Relaxed structures: Co2Ni2In2BiSb

In Co2Ni2In2BiSb, every Co atom was replaced by Pd or Au. Each began in the structure of Co2Ni2In2BiSb, and the atoms and the lattice relaxed within its symmetry.

Co2Ni2In2BiSb (Pm), relaxed in r2SCAN (VASP):
{"group": "Pm", "cell": {"a": 5.17, "b": 3.921, "c": 6.87, "beta": 90.05}, "sites": [["Bi", "1a", 0.4933, 0, 0.9193], ["Co", "1a", 0.7361, 0, 0.2565], ["Co", "1b", 0.2587, 0.5, 0.7407], ["In", "1a", 0.0004, 0, 0.5803], ["In", "1b", 0.999, 0.5, 0.0821], ["Ni", "1a", 0.2475, 0, 0.2583], ["Ni", "1b", 0.7575, 0.5, 0.7439], ["Sb", "1b", 0.5075, 0.5, 0.4189]]}

Co2Ni2In2BiSb (Pm), relaxed in PBEsol (VASP):
{"group": "Pm", "cell": {"a": 5.122, "b": 3.902, "c": 6.836, "beta": 90.04}, "sites": [["Bi", "1a", 0.4941, 0, 0.9193], ["Co", "1a", 0.7381, 0, 0.2564], ["Co", "1b", 0.2575, 0.5, 0.741], ["In", "1a", 0.001, 0, 0.5808], ["In", "1b", 0.9985, 0.5, 0.082], ["Ni", "1a", 0.2469, 0, 0.258], ["Ni", "1b", 0.7573, 0.5, 0.7439], ["Sb", "1b", 0.5065, 0.5, 0.4184]]}

Pd2Ni2In2BiSb (Pm), relaxed in PBEsol (VASP):
{"group": "Pm", "cell": {"a": 5.262, "b": 4.06, "c": 7.074, "beta": 90.45}, "sites": [["Bi", "1a", 0.517, 0, 0.084], ["In", "1a", 0.9913, 0, 0.4152], ["In", "1b", 0.0129, 0.5, 0.9126], ["Ni", "1a", 0.2585, 0, 0.7418], ["Ni", "1b", 0.7411, 0.5, 0.2649], ["Pd", "1a", 0.7543, 0, 0.742], ["Pd", "1b", 0.241, 0.5, 0.254], ["Sb", "1b", 0.4841, 0.5, 0.5855]]}

Au2Ni2In2BiSb (Pm), relaxed in PBEsol (VASP):
{"group": "Pm", "cell": {"a": 5.239, "b": 4.129, "c": 7.451, "beta": 91.59}, "sites": [["Au", "1a", 0.765, 0, 0.7498], ["Au", "1b", 0.2148, 0.5, 0.2464], ["Bi", "1a", 0.5307, 0, 0.0879], ["In", "1a", 0.9795, 0, 0.4223], ["In", "1b", 0.0478, 0.5, 0.8987], ["Ni", "1a", 0.2669, 0, 0.7324], ["Ni", "1b", 0.7211, 0.5, 0.2821], ["Sb", "1b", 0.4741, 0.5, 0.5803]]}

Au2Ni2In2BiSb (Pm), held on the lattice of Co2Ni2In2BiSb, relaxed in r2SCAN (VASP):
{"group": "Pm", "cell": {"a": 5.171, "b": 3.92, "c": 6.87, "beta": 90.05}, "sites": [["Au", "1a", 0.7602, 0, 0.2576], ["Au", "1b", 0.233, 0.5, 0.7513], ["Bi", "1a", 0.5302, 0, 0.9129], ["In", "1a", 0.9841, 0, 0.5867], ["In", "1b", 0.0237, 0.5, 0.0917], ["Ni", "1a", 0.261, 0, 0.2551], ["Ni", "1b", 0.7364, 0.5, 0.7307], ["Sb", "1b", 0.4716, 0.5, 0.4139]]}

Au2Ni2In2BiSb (Pm), held on the lattice of Co2Ni2In2BiSb, relaxed in PBEsol (VASP):
{"group": "Pm", "cell": {"a": 5.122, "b": 3.902, "c": 6.835, "beta": 90.04}, "sites": [["Au", "1a", 0.7582, 0, 0.2605], ["Au", "1b", 0.2354, 0.5, 0.7537], ["Bi", "1a", 0.5333, 0, 0.9133], ["In", "1a", 0.9885, 0, 0.5869], ["In", "1b", 0.0191, 0.5, 0.0913], ["Ni", "1a", 0.2588, 0, 0.252], ["Ni", "1b", 0.7383, 0.5, 0.7288], ["Sb", "1b", 0.4684, 0.5, 0.4135]]}
